Monoclinic LuAl2GaO6 from first principles

LuAl2GaO6 was modelled from LuGa3O6 (Cm; itself made from Ga2O3 by substitution) by replacing 66.7% of the Ga by Al in an ordered pattern.

We optimised the atoms and lattice with plane-wave PBE in VASP, keeping the symmetry. We then ran the hybrid HSE06@PBE (GPAW) on the result. For comparison we relaxed it with the machine-learned potential MACE-MPA-0+D3(BJ).

Computing times, on virtual CPUs of a shared server
Method | k-points | One run
PBE (VASP) | 8×4×8 | not given
HSE06@PBE (GPAW) | 4×3×4 | 6.1 min on 6 CPUs
MACE-MPA-0+D3(BJ) | n/a | under 1 s on 1 CPU
One run is the wall time to compute the 10-atom cell from scratch, at fixed geometry with those k-points, plus any analysis of its bands, orbitals and charges, which differs between methods.

PBE (VASP): With the Lu_3 pseudopotential, Lu's bonds to O and F come out up to about 1% shorter than in all-electron runs with the same functional, and volumes up to 4% smaller.

The crystal is monoclinic (Cm). Its primitive cell in extended XYZ format, in Å:
10
Lattice="0 0 3.1435 -5.903 -0.0236 0 1.3676 -6.1723 -1.5717" pbc="T T T"
O -0.13 -5.88 0
O -4.328 -0.179 1.572
O -3.021 -2.194 0
O -1.673 -4.136 1.572
O -4.337 -4.333 1.572
O -0.06 -1.927 0
Ga -3.133 -4.332 0
Al -4.436 -1.09 0
Al -0.084 -5.012 1.572
Lu -1.475 -1.894 1.572

At 0 K, MACE-MPA-0+D3(BJ) finds no imaginary vibration in a supercell of 20 atoms. Its PBE energy of mixing from LuGa3O6 and LuAl3O6 in the Cm structure is −5 meV/atom.

Property | Method and value
Band gap (eV) | PBE gives 3.24, HSE06@PBE gives 5.04
Formation energy (eV/atom) | PBE gives −2.838, MACE-MPA-0+D3(BJ) gives −3.057
Volume per atom (Å³) | PBE gives 11.46, MACE-MPA-0+D3(BJ) gives 11.20
Bulk modulus (GPa) | MACE-MPA-0+D3(BJ) gives 162
Harmonic-mean electron mass (m_e) | PBE gives 0.349

In PBE the gap is indirect; the valence edge is mainly O p.